Relaxed structures: MgLaAgIn

In MgLaAgIn, one In atom in 8 was replaced by Cd, Sn or Pb. All runs used one cell of 32 atoms, in which the atoms and the lattice relaxed.

MgLaAgIn (F-43m), relaxed in HSE06:
{"group": "F-43m", "cell": {"a": 7.382}, "sites": [["Ag", "4d", 0.25, 0.25, 0.75], ["In", "4c", 0.25, 0.25, 0.25], ["La", "4a", 0, 0, 0], ["Mg", "4b", 0, 0, 0.5]]}

Cd substituting for In in MgLaAgIn (F-43m), 1 in 8, relaxed in r2SCAN:
{"group": "F-43m", "cell": {"a": 14.722}, "sites": [["Ag", "4c", 0.25, 0.25, 0.25], ["Ag", "4d", 0.25, 0.25, 0.75], ["Ag", "24f", 0, 0, 0.2482], ["Cd", "4a", 0, 0, 0], ["In", "4b", 0, 0, 0.5], ["In", "24g", 0.0008, 0.25, 0.75], ["La", "16e", 0.1246, 0.1246, 0.6246], ["La", "16e", 0.1251, 0.1251, 0.1251], ["Mg", "16e", 0.1246, 0.1246, 0.8754], ["Mg", "16e", 0.1248, 0.1248, 0.3752]]}

Cd substituting for In in MgLaAgIn (F-43m), 1 in 8, relaxed in PBEsol:
{"group": "F-43m", "cell": {"a": 14.54}, "sites": [["Ag", "4c", 0.25, 0.25, 0.25], ["Ag", "4d", 0.25, 0.25, 0.75], ["Ag", "24f", 0, 0, 0.2488], ["Cd", "4a", 0, 0, 0], ["In", "4b", 0, 0, 0.5], ["In", "24g", 0.0006, 0.25, 0.75], ["La", "16e", 0.1247, 0.1247, 0.6247], ["La", "16e", 0.125, 0.125, 0.125], ["Mg", "16e", 0.1244, 0.1244, 0.8756], ["Mg", "16e", 0.1248, 0.1248, 0.3752]]}

Cd substituting for In in MgLaAgIn (F-43m), 1 in 8, relaxed in HSE06:
{"group": "F-43m", "cell": {"a": 14.755}, "sites": [["Ag", "4c", 0.25, 0.25, 0.25], ["Ag", "4d", 0.25, 0.25, 0.75], ["Ag", "24f", 0, 0, 0.2483], ["Cd", "4a", 0, 0, 0], ["In", "4b", 0, 0, 0.5], ["In", "24g", 0.0011, 0.25, 0.75], ["La", "16e", 0.1245, 0.1245, 0.6245], ["La", "16e", 0.1253, 0.1253, 0.1253], ["Mg", "16e", 0.1247, 0.1247, 0.8753], ["Mg", "16e", 0.1247, 0.1247, 0.3753]]}

Sn substituting for In in MgLaAgIn (F-43m), 1 in 8, relaxed in r2SCAN:
{"group": "F-43m", "cell": {"a": 14.738}, "sites": [["Ag", "4c", 0.25, 0.25, 0.25], ["Ag", "4d", 0.25, 0.25, 0.75], ["Ag", "24f", 0, 0, 0.2544], ["In", "4b", 0, 0, 0.5], ["In", "24g", 0.0012, 0.25, 0.25], ["La", "16e", 0.1241, 0.1241, 0.1241], ["La", "16e", 0.1257, 0.1257, 0.6257], ["Mg", "16e", 0.1251, 0.1251, 0.3749], ["Mg", "16e", 0.1255, 0.1255, 0.8745], ["Sn", "4a", 0, 0, 0]]}

Sn substituting for In in MgLaAgIn (F-43m), 1 in 8, relaxed in PBEsol:
{"group": "F-43m", "cell": {"a": 14.556}, "sites": [["Ag", "4c", 0.25, 0.25, 0.25], ["Ag", "4d", 0.25, 0.25, 0.75], ["Ag", "24f", 0, 0, 0.2535], ["In", "4b", 0, 0, 0.5], ["In", "24g", 0.0011, 0.25, 0.25], ["La", "16e", 0.1241, 0.1241, 0.1241], ["La", "16e", 0.1256, 0.1256, 0.6256], ["Mg", "16e", 0.1251, 0.1251, 0.3749], ["Mg", "16e", 0.1254, 0.1254, 0.8746], ["Sn", "4a", 0, 0, 0]]}

Sn substituting for In in MgLaAgIn (F-43m), 1 in 8, relaxed in HSE06:
{"group": "F-43m", "cell": {"a": 14.765}, "sites": [["Ag", "4c", 0.25, 0.25, 0.25], ["Ag", "4d", 0.25, 0.25, 0.75], ["Ag", "24f", 0, 0, 0.254], ["In", "4b", 0, 0, 0.5], ["In", "24g", 0.0013, 0.25, 0.25], ["La", "16e", 0.124, 0.124, 0.124], ["La", "16e", 0.1258, 0.1258, 0.6258], ["Mg", "16e", 0.1251, 0.1251, 0.3749], ["Mg", "16e", 0.1255, 0.1255, 0.8745], ["Sn", "4a", 0, 0, 0]]}

Pb substituting for In in MgLaAgIn (F-43m), 1 in 8, relaxed in r2SCAN:
{"group": "F-43m", "cell": {"a": 14.756}, "sites": [["Ag", "4c", 0.25, 0.25, 0.25], ["Ag", "4d", 0.25, 0.25, 0.75], ["Ag", "24f", 0, 0, 0.2541], ["In", "4b", 0, 0, 0.5], ["In", "24g", 0.0007, 0.25, 0.25], ["La", "16e", 0.1249, 0.1249, 0.1249], ["La", "16e", 0.1254, 0.1254, 0.6254], ["Mg", "16e", 0.125, 0.125, 0.375], ["Mg", "16e", 0.1267, 0.1267, 0.8733], ["Pb", "4a", 0, 0, 0]]}

Pb substituting for In in MgLaAgIn (F-43m), 1 in 8, relaxed in PBEsol:
{"group": "F-43m", "cell": {"a": 14.577}, "sites": [["Ag", "4c", 0.25, 0.25, 0.25], ["Ag", "4d", 0.25, 0.25, 0.75], ["Ag", "24f", 0, 0, 0.253], ["In", "4b", 0, 0, 0.5], ["In", "24g", 0.0006, 0.25, 0.25], ["La", "16e", 0.1251, 0.1251, 0.1251], ["La", "16e", 0.1253, 0.1253, 0.6253], ["Mg", "16e", 0.125, 0.125, 0.375], ["Mg", "16e", 0.1265, 0.1265, 0.8735], ["Pb", "4a", 0, 0, 0]]}

Pb substituting for In in MgLaAgIn (F-43m), 1 in 8, relaxed in HSE06:
{"group": "F-43m", "cell": {"a": 14.783}, "sites": [["Ag", "4c", 0.25, 0.25, 0.25], ["Ag", "4d", 0.25, 0.25, 0.75], ["Ag", "24f", 0, 0, 0.2537], ["In", "4b", 0, 0, 0.5], ["In", "24g", 0.0008, 0.25, 0.25], ["La", "16e", 0.125, 0.125, 0.125], ["La", "16e", 0.1254, 0.1254, 0.6254], ["Mg", "16e", 0.125, 0.125, 0.375], ["Mg", "16e", 0.1267, 0.1267, 0.8733], ["Pb", "4a", 0, 0, 0]]}
